Relaxed structures: CaRuPtSi2

In CaRuPtSi2, one Si atom in 10 was replaced by Al, Ga or Ge. All runs used one cell of 25 atoms, in which the atoms and the lattice relaxed.

CaRuPtSi2 (I-4m2), relaxed in r2SCAN+SOC:
{"group": "I-4m2", "cell": {"a": 4.094, "c": 10.035}, "sites": [["Ca", "2a", 0, 0, 0], ["Pt", "2c", 0, 0.5, 0.25], ["Ru", "2d", 0, 0.5, 0.75], ["Si", "4e", 0, 0, 0.3749]]}

Al substituting for Si in CaRuPtSi2 (I-4m2), 1 in 10, relaxed in r2SCAN:
25
Lattice="-2.0581 6.1662 -5.0303 -6.1742 -2.0554 -5.0303 -6.1742 -2.0554 5.0303" pbc="T T T"
Pt -8.234 2.081 -7.581
Ru -6.174 4.111 -7.545
Si -8.231 4.098 -6.292
Ca -14.395 2.054 -5.03
Ca -10.302 2.057 -5.03
Ca -6.17 2.064 -5.023
Si -12.344 0.007 -3.766
Si -4.121 -0.007 -3.766
Si -8.231 4.105 -3.766
Si -4.117 4.116 -3.766
Si -8.232 0 -3.711
Ru -4.159 2.051 -2.566
Ru -8.238 -2.061 -2.494
Pt -10.293 0.01 -2.493
Pt -6.171 -0.01 -2.493
Ru -8.226 2.061 -2.494
Pt -6.174 4.111 -2.521
Si -10.3 -2.058 -1.264
Si -10.292 2.069 -1.262
Si -6.165 2.058 -1.264
Al -2.058 2.055 -1.26
Ca -8.232 0 0.014
Ca -4.121 -0.009 0.008
Pt -8.231 -2.081 2.479
Ru -6.131 0.004 2.464

Al substituting for Si in CaRuPtSi2 (I-4m2), 1 in 10, relaxed in PBEsol:
25
Lattice="-2.0457 6.1283 -5.0115 -6.1368 -2.0427 -5.0115 -6.1368 -2.0427 5.0115" pbc="T T T"
Pt -8.183 2.065 -7.556
Ru -6.137 4.086 -7.517
Si -8.181 4.069 -6.258
Ca -14.308 2.041 -5.011
Ca -10.239 2.045 -5.011
Ca -6.132 2.051 -5.003
Si -12.267 0.008 -3.766
Si -4.097 -0.008 -3.766
Si -8.18 4.079 -3.765
Si -4.093 4.092 -3.765
Si -8.182 0 -3.702
Ru -4.131 2.039 -2.559
Ru -8.189 -2.049 -2.483
Pt -10.232 0.01 -2.482
Pt -6.132 -0.01 -2.482
Ru -8.176 2.05 -2.483
Pt -6.137 4.086 -2.512
Si -10.24 -2.046 -1.248
Si -6.125 2.046 -1.248
Al -2.046 2.043 -1.237
Si -10.23 2.059 -1.246
Ca -8.182 0 0.012
Ca -4.096 -0.009 0.008
Pt -8.181 -2.065 2.467
Ru -6.097 0.004 2.452

Ga substituting for Si in CaRuPtSi2 (I-4m2), 1 in 10, relaxed in r2SCAN:
25
Lattice="-2.0571 6.1611 -5.0316 -6.1709 -2.0536 -5.0316 -6.1709 -2.0536 5.0316" pbc="T T T"
Pt -8.23 2.079 -7.594
Ru -6.171 4.107 -7.55
Si -8.224 4.092 -6.3
Ca -10.288 2.052 -5.033
Ca -6.173 2.056 -5.03
Si -12.34 0.004 -3.771
Si -4.116 -0.004 -3.771
Si -8.226 4.106 -3.773
Si -4.116 4.109 -3.773
Si -8.228 0 -3.69
Ru -4.147 2.051 -2.565
Ru -8.235 -2.061 -2.497
Pt -10.293 0.008 -2.496
Pt -6.163 -0.008 -2.496
Ru -8.221 2.062 -2.497
Pt -6.171 4.107 -2.525
Si -10.298 -2.059 -1.268
Si -10.289 2.07 -1.268
Si -6.158 2.059 -1.268
Ga -2.057 2.054 -1.183
Ca -12.338 -4.105 -0.002
Ca -8.228 0 0
Ca -4.112 -0.002 0.002
Pt -8.226 -2.079 2.469
Ru -6.138 0.003 2.467

Ga substituting for Si in CaRuPtSi2 (I-4m2), 1 in 10, relaxed in PBEsol:
25
Lattice="-2.0445 6.1228 -5.0123 -6.1332 -2.0408 -5.0123 -6.1332 -2.0408 5.0123" pbc="T T T"
Pt -8.18 2.062 -7.566
Ru -6.133 4.082 -7.522
Si -8.174 4.064 -6.265
Ca -10.226 2.039 -5.013
Ca -6.136 2.043 -5.01
Si -12.263 0.005 -3.77
Si -4.092 -0.004 -3.77
Si -8.176 4.079 -3.771
Si -4.091 4.085 -3.771
Si -8.178 0 -3.684
Ru -4.118 2.039 -2.556
Ru -8.185 -2.05 -2.486
Pt -10.231 0.008 -2.485
Pt -6.124 -0.008 -2.485
Ru -8.171 2.05 -2.486
Pt -6.133 4.082 -2.516
Si -10.237 -2.046 -1.252
Si -6.118 2.047 -1.252
Si -10.226 2.059 -1.252
Ga -2.044 2.041 -1.163
Ca -12.263 -4.08 -0.001
Ca -8.178 0 -0.002
Ca -4.086 -0.002 0.002
Pt -8.176 -2.061 2.459
Ru -6.104 0.003 2.456

Ge substituting for Si in CaRuPtSi2 (I-4m2), 1 in 10, relaxed in r2SCAN:
25
Lattice="-2.0523 6.1512 -5.0409 -6.1569 -2.0504 -5.0409 -6.1569 -2.0504 5.0409" pbc="T T T"
Pt -8.21 2.069 -7.602
Ru -6.157 4.101 -7.566
Si -8.204 4.092 -6.309
Ca -10.266 2.055 -5.039
Ca -6.155 2.056 -5.039
Si -12.31 0 -3.786
Si -4.108 0 -3.786
Si -8.205 4.101 -3.788
Si -4.108 4.101 -3.788
Si -8.209 0 -3.704
Ru -8.212 -2.057 -2.51
Pt -10.27 0.002 -2.508
Pt -6.148 -0.002 -2.508
Ru -8.207 2.057 -2.51
Ru -4.119 2.051 -2.546
Pt -6.157 4.101 -2.527
Si -10.27 -2.056 -1.267
Si -10.266 2.059 -1.268
Si -6.149 2.056 -1.267
Ge -2.052 2.05 -1.183
Ca -8.209 0 -0.01
Ca -4.106 -0.005 0.002
Ca -8.204 4.096 0.002
Pt -8.208 -2.069 2.48
Ru -6.143 0 2.495

Ge substituting for Si in CaRuPtSi2 (I-4m2), 1 in 10, relaxed in PBEsol:
25
Lattice="-2.0401 6.1145 -5.0208 -6.1204 -2.0381 -5.0208 -6.1204 -2.0381 5.0208" pbc="T T T"
Pt -8.161 2.055 -7.571
Ru -6.12 4.076 -7.536
Si -8.156 4.067 -6.272
Ca -10.206 2.043 -5.018
Ca -6.118 2.044 -5.019
Si -12.237 0.001 -3.783
Si -4.084 -0.001 -3.783
Si -8.156 4.075 -3.785
Si -4.084 4.077 -3.785
Si -8.161 0 -3.699
Ru -8.163 -2.046 -2.499
Pt -10.211 0.002 -2.498
Pt -6.111 -0.002 -2.498
Ru -8.158 2.046 -2.499
Ru -4.093 2.039 -2.536
Pt -6.12 4.076 -2.517
Si -10.21 -2.044 -1.251
Si -10.206 2.048 -1.251
Si -6.112 2.044 -1.251
Ge -2.04 2.038 -1.168
Ca -8.161 0 -0.011
Ca -4.082 -0.006 0.002
Ca -8.155 4.071 0.002
Pt -8.16 -2.055 2.471
Ru -6.108 0 2.484

Ge substituting for Si in CaRuPtSi2 (I-4m2), 1 in 10, relaxed in r2SCAN+SOC:
25
Lattice="-2.0513 6.1485 -5.0382 -6.1538 -2.0495 -5.0382 -6.1538 -2.0495 5.0382" pbc="T T T"
Pt -8.206 2.068 -7.597
Ru -6.154 4.099 -7.562
Si -8.2 4.09 -6.305
Ca -10.262 2.054 -5.036
Ca -6.152 2.055 -5.036
Si -12.305 0 -3.784
Si -4.106 0 -3.784
Si -8.202 4.099 -3.786
Si -4.106 4.099 -3.786
Si -8.205 0 -3.701
Ru -8.208 -2.057 -2.508
Pt -10.265 0.002 -2.507
Pt -6.145 -0.002 -2.507
Ru -4.116 2.05 -2.545
Ru -8.203 2.057 -2.508
Pt -6.154 4.099 -2.526
Si -10.265 -2.055 -1.266
Si -10.261 2.058 -1.267
Si -6.145 2.055 -1.266
Ge -2.051 2.05 -1.182
Ca -8.205 0 -0.011
Ca -4.104 -0.005 0.002
Ca -8.2 4.094 0.002
Pt -8.204 -2.068 2.479
Ru -6.14 0 2.493
